Tetragonal Ba6SiGeO2 from first principles

This crystal was derived from Ba3GeO (I4/mcm) by replacing 50% of the Ge by Si in an ordered pattern.

How was it computed?
The geometry is from HSE06 (VASP, 520 eV cutoff) under symmetry constraints. Single-point runs followed with LAK (VASP). Values from r2SCAN (VASP) and the machine-learned potential MACE-MPA-0 follow a separate relaxation.

Computing times, on virtual CPUs of a shared AMD EPYC server
Method | k-points | One run
HSE06 (VASP) | 3×3×3 | 12 min on 16 CPUs
r2SCAN (VASP) | 5×5×5 | 4.5 min on 4 CPUs
LAK (VASP) | 5×5×5 | 11 min on 2 CPUs
r2SCANh (VASP) | 3×3×3 | 4.5 min on 16 CPUs
MACE-MPA-0 | n/a | under 1 s on 1 CPU
One run is the wall time to compute the 10-atom cell from scratch, at fixed geometry with those k-points, plus any analysis of its bands, orbitals and charges, which differs between methods. Semilocal runs correct the energies, forces and stresses of HSE06 (VASP) for a coarse k-mesh, and a single run's time leaves them out.

A machine-learned potential finds that this structure, once disturbed, distorts and gains at least 15 meV per atom.

What does the calculation predict?
Property | HSE06 | r2SCAN | MACE-MPA-0 | LAK
Band gap (eV) | 0.34 | 0.22 | n/a | 0.26
Formation energy (eV/atom) | −1.344 | −1.467 | −1.277 | n/a
Volume per atom (Å³) | 30.81 | 30.84 | 31.48 | n/a

In HSE06 the valence edge is mainly Ge p and Si p; the conduction edge is mainly Ba d.

What is known of its stability?
At 0 K, MACE-MPA-0 finds a vibration that is very soft or unstable.

Where are the atoms?
The crystal is tetragonal (I-42m). Its primitive cell in fractional coordinates:
a, b, c = 7.589, 7.589, 7.589 Å; α, β, γ = 120.19°, 120.19°, 89.68°
O 0 0 0
O 0.5 0.5 0
Si 0.75 0.25 0.5
Ge 0.25 0.75 0.5
Ba 0.25 0.25 0
Ba 0.75 0.75 0
Ba 0.7004 0.2004 0.8989
Ba 0.3015 0.8015 0.1011
Ba 0.1985 0.2996 0.5
Ba 0.7996 0.6985 0.5